Computed properties of Pb6Se2SBr6 (C2/m)

Pb6Se2SBr6 was modelled from Pb2SeBr2 (R-3m) by replacing 33.3% of the Se by S in an ordered pattern.

How was it computed?
r2SCAN+rVV10: meta-GGA DFT (VASP), gave the structure
HSE06: hybrid DFT (VASP), at the r2SCAN+rVV10 geometry
rev-vdW-DF2: plane-wave DFT (Quantum ESPRESSO), relaxed for itself

Computing times, on virtual CPUs of a shared Intel Xeon server
Method | k-points | One run
r2SCAN+rVV10 (VASP) | 4×4×3 | not given
rev-vdW-DF2 (Quantum ESPRESSO) | 4×4×3 | 6.1 min on 8 CPUs
MVS (VASP) | 4×4×3 | not given
HSE06 (VASP) | 2×2×2 | not given
r2SCANh (VASP) | 2×2×2 | not given
One run is the wall time to compute the 15-atom cell from scratch, at fixed geometry with those k-points, plus any analysis of its bands, orbitals and charges, which differs between methods.

Spin-orbit coupling is left out of the properties listed below, though the crystal holds Pb. The formation energy's elemental references include the Br2 molecule and the S8 molecule.

Where are the atoms?
The crystal is monoclinic (C2/m). Its primitive cell in fractional coordinates:
a, b, c = 7.518, 7.518, 10.179 Å; α, β, γ = 97.07°, 104.25°, 60°
S 0 0 0
Se 0.3332 0.3336 0
Se 0.6668 0.6664 0
Br 0.5442 0.339 0.6495
Br 0.8831 0.661 0.6495
Br 0.2219 0 0.6485
Br 0.7781 0 0.3515
Br 0.1169 0.339 0.3505
Br 0.4558 0.661 0.3505
Pb 0.3861 0 0.1774
Pb 0.7324 0.3266 0.1774
Pb 0.059 0.6734 0.1774
Pb 0.941 0.3266 0.8226
Pb 0.2676 0.6734 0.8226
Pb 0.6139 0 0.8226

What does the calculation predict?
Property | Method and value
Band gap (eV) | r2SCAN+rVV10 gives 1.72, HSE06 gives 2.06, rev-vdW-DF2 gives 1.40
Formation energy (eV/atom) | r2SCAN+rVV10 gives −1.002, rev-vdW-DF2 gives −0.914
Volume per atom (Å³) | r2SCAN+rVV10 gives 32.19, rev-vdW-DF2 gives 32.47
Harmonic-mean electron mass (m_e) | r2SCAN+rVV10 gives 0.295

In r2SCAN+rVV10 the gap is direct in this ordered cell; the valence edge is mainly Se p, Pb s and Br p; the conduction edge is mainly Pb p.